Relaxed structures: PtTe2

In PtTe2, one Pt atom in 9 was replaced by Ni, Ag or Cd. All runs used one cell of 27 atoms, in which the atoms and the lattice relaxed.

Ni substituting for Pt in PtTe2 (P-3m1), 1 in 9, relaxed in r2SCAN:
{"group": "R-3m", "cell": {"a": 12.079, "c": 16.588}, "sites": [["Ni", "3a", 0, 0, 0], ["Pt", "6c", 0, 0, 0.3331], ["Pt", "18f", 0, 0.3323, 0], ["Te", "18h", 0.1078, 0.2157, 0.9189], ["Te", "18h", 0.1106, 0.5553, 0.2512], ["Te", "18h", 0.1109, 0.5554, 0.9173]]}

Ni substituting for Pt in PtTe2 (P-3m1), 1 in 9, relaxed in PBEsol:
{"group": "R-3m", "cell": {"a": 12.065, "c": 15.452}, "sites": [["Ni", "3a", 0, 0, 0], ["Pt", "6c", 0, 0, 0.3337], ["Pt", "18f", 0, 0.3322, 0], ["Te", "18h", 0.1074, 0.2149, 0.9142], ["Te", "18h", 0.1103, 0.5552, 0.2461], ["Te", "18h", 0.1111, 0.5555, 0.9127]]}

Ni substituting for Pt in PtTe2 (P-3m1), 1 in 9, relaxed in HSE06:
{"group": "R-3m", "cell": {"a": 12.045, "c": 16.211}, "sites": [["Ni", "3a", 0, 0, 0], ["Pt", "6c", 0, 0, 0.3333], ["Pt", "18f", 0, 0.3324, 0], ["Te", "18h", 0.108, 0.2159, 0.918], ["Te", "18h", 0.1106, 0.5553, 0.2504], ["Te", "18h", 0.111, 0.5555, 0.9166]]}

Ag substituting for Pt in PtTe2 (P-3m1), 1 in 9, relaxed in r2SCAN:
{"group": "R-3m", "cell": {"a": 12.205, "c": 16.403}, "sites": [["Ag", "3a", 0, 0, 0], ["Pt", "6c", 0, 0, 0.3336], ["Pt", "18f", 0, 0.3361, 0], ["Te", "18h", 0.0993, 0.5496, 0.5807], ["Te", "18h", 0.1108, 0.2215, 0.5834], ["Te", "18h", 0.1108, 0.2216, 0.2506]]}

Ag substituting for Pt in PtTe2 (P-3m1), 1 in 9, relaxed in PBEsol:
{"group": "R-3m", "cell": {"a": 12.18, "c": 15.456}, "sites": [["Ag", "3a", 0, 0, 0], ["Pt", "6c", 0, 0, 0.3331], ["Pt", "18f", 0, 0.3357, 0], ["Te", "18h", 0.1013, 0.5507, 0.5773], ["Te", "18h", 0.1107, 0.2214, 0.5797], ["Te", "18h", 0.111, 0.2219, 0.2463]]}

Ag substituting for Pt in PtTe2 (P-3m1), 1 in 9, relaxed in HSE06:
{"group": "R-3m", "cell": {"a": 12.179, "c": 16.072}, "sites": [["Ag", "3a", 0, 0, 0], ["Pt", "6c", 0, 0, 0.3335], ["Pt", "18f", 0, 0.3366, 0], ["Te", "18h", 0.0984, 0.5492, 0.5803], ["Te", "18h", 0.1107, 0.2214, 0.2499], ["Te", "18h", 0.1107, 0.2214, 0.5831]]}

Cd substituting for Pt in PtTe2 (P-3m1), 1 in 9, relaxed in r2SCAN:
{"group": "R-3m", "cell": {"a": 12.219, "c": 16.775}, "sites": [["Cd", "3a", 0, 0, 0], ["Pt", "6c", 0, 0, 0.3337], ["Pt", "18f", 0, 0.337, 0], ["Te", "18h", 0.0946, 0.5473, 0.5818], ["Te", "18h", 0.1106, 0.2212, 0.2521], ["Te", "18h", 0.1107, 0.2214, 0.585]]}

Cd substituting for Pt in PtTe2 (P-3m1), 1 in 9, relaxed in PBEsol:
{"group": "R-3m", "cell": {"a": 12.217, "c": 15.546}, "sites": [["Cd", "3a", 0, 0, 0], ["Pt", "6c", 0, 0, 0.3331], ["Pt", "18f", 0, 0.3367, 0], ["Te", "18h", 0.0968, 0.5484, 0.5775], ["Te", "18h", 0.1104, 0.2208, 0.5798], ["Te", "18h", 0.1108, 0.2216, 0.2465]]}

Cd substituting for Pt in PtTe2 (P-3m1), 1 in 9, relaxed in HSE06:
{"group": "R-3m", "cell": {"a": 12.184, "c": 16.501}, "sites": [["Cd", "3a", 0, 0, 0], ["Pt", "6c", 0, 0, 0.3335], ["Pt", "18f", 0, 0.3372, 0], ["Te", "18h", 0.0942, 0.5471, 0.5816], ["Te", "18h", 0.1105, 0.221, 0.2516], ["Te", "18h", 0.1107, 0.2214, 0.585]]}
